Relaxed structures: FePd9Sn2

One point defect at a time was put into FePd9Sn2: Pd vacancy (site 3 of 4); H interstitial; O interstitial. The perfect cell has 24 atoms. Its lattice was held, and the atoms relaxed.

FePd9Sn2 (P4/mmm), spin-polarized, relaxed in PBEsol:
{"group": "P4/mmm", "cell": {"a": 3.937, "c": 11.721}, "sites": [["Fe", "1a", 0, 0, 0], ["Pd", "1c", 0.5, 0.5, 0], ["Pd", "2e", 0, 0.5, 0.5], ["Pd", "2h", 0.5, 0.5, 0.3296], ["Pd", "4i", 0, 0.5, 0.157], ["Sn", "2g", 0, 0, 0.3279]]}

A neutral Pd vacancy (site 3 of 4) in FePd9Sn2 (P4/mmm), 24-atom cell, spin-polarized, relaxed in PBEsol:
{"group": "I4mm", "cell": {"a": 5.568, "c": 23.442}, "sites": [["Fe", "4b", 0, 0.5, 0.0008], ["Pd", "2a", 0, 0, 0.0011], ["Pd", "2a", 0, 0, 0.334], ["Pd", "2a", 0, 0, 0.5004], ["Pd", "2a", 0, 0, 0.6649], ["Pd", "2a", 0, 0, 0.8348], ["Pd", "8c", 0.2481, 0.2481, 0.2477], ["Pd", "8c", 0.249, 0.249, 0.0805], ["Pd", "8c", 0.2499, 0.2499, 0.4216], ["Sn", "4b", 0, 0.5, 0.164], ["Sn", "4b", 0, 0.5, 0.3354]]}

A neutral H interstitial in FePd9Sn2 (P4/mmm), 24-atom cell, spin-polarized, relaxed in PBEsol:
{"group": "I4/mmm", "cell": {"a": 5.568, "c": 23.442}, "sites": [["Fe", "4d", 0, 0.5, 0.25], ["H", "2a", 0, 0, 0], ["Pd", "4e", 0, 0, 0.086], ["Pd", "4e", 0, 0, 0.25], ["Pd", "4e", 0, 0, 0.4147], ["Pd", "8h", 0.2482, 0.2482, 0.5], ["Pd", "16m", 0.2498, 0.2498, 0.3282], ["Sn", "8g", 0, 0.5, 0.0878]]}

A neutral O interstitial in FePd9Sn2 (P4/mmm), 24-atom cell, spin-polarized, relaxed in PBEsol:
{"group": "I4/mmm", "cell": {"a": 5.568, "c": 23.442}, "sites": [["Fe", "4e", 0, 0, 0.2514], ["O", "2b", 0, 0, 0.5], ["Pd", "4d", 0, 0.5, 0.25], ["Pd", "8g", 0, 0.5, 0.0859], ["Pd", "8h", 0.2346, 0.2346, 0], ["Pd", "16m", 0.2467, 0.2467, 0.1733], ["Sn", "4e", 0, 0, 0.0894], ["Sn", "4e", 0, 0, 0.4025]]}
